LaCo2GeSi (P4/nmm)

The starting structure is that of LaIr2Si2 (P4/nmm), with Ir replaced by Co, and the Si on one of its sites replaced by Ge.

VASP relaxed the atoms and the lattice in PBE, with PBE PAW potentials (Si, Co, Ge_d, La), a 520 eV cutoff, Gaussian smearing of 0.1 eV and 7×7×3 k-points along the computed cell's own vectors. The spins are collinear and spin–orbit coupling is left out, so no moment has an orbital part. An atom's moment is the part within a sphere round it, so the atoms' moments needn't add up to the cell's. In a test, a search of spin orders like the one below ended with antiparallel spins for three in four known antiferromagnets, and with parallel ones for seven in eight ferromagnets.

Computing times, on virtual CPUs of a shared Intel Xeon server
Method | k-points | Work | Runs | Total CPU time
PBE (VASP) | 7×7×3 | 1 cell of 10 atoms, relaxed | 6 | 3.7 h
A total includes any relaxation, mostly from another method's geometry, and further runs for band edges, spin states, other properties or references, whose cells and meshes can differ.

The PBE formation energy is against the pure elements, each relaxed by the same method, and has no fitted corrections. In a test on known compounds, such values lay typically 0.05 eV per atom from measured enthalpies, and over 0.18 in one case of ten. It doesn't show whether the crystal is stable against other compounds.

The crystal is tetragonal, P4/nmm (No. 129, origin choice 1), with a = 4.153 Å, c = 9.545 Å. These and the sites are of the conventional cell, and the computed one has 10 atoms.

Element | Site | Position | Spin moment in PBE (μB)
Si | 2c | 1/2, 0, 0.1185 | −0.01
Co | 2c | 1/2, 0, 0.3650 | −0.03
Co | 2a | 0, 0, 0 | 0.38
Ge | 2b | 0, 0, 1/2 | 0.00
La | 2c | 0, 1/2, 0.2460 | −0.01

Net spin moment of the 10-atom cell: PBE gives 0.62 μB
Formation energy: PBE gives −0.608 eV/atom
Volume: PBE gives 16.46 Å³ per atom

In PBE the state given has parallel spins, and no gap or one of under 0.1 eV. Its spins started with sizes of 2.5 μB on Co. The crystal was first relaxed from a start with parallel spins, and two other patterns of signs were then tried at that geometry. The first state is the one given. The nearest other had antiparallel spins that cancel, and lay within 1 meV per atom of Co of it, above or below. So small a difference leaves the true order open. The relaxation kept the symmetry of the atoms and their starting spins. Any distortions of under 0.02 Å were then averaged out.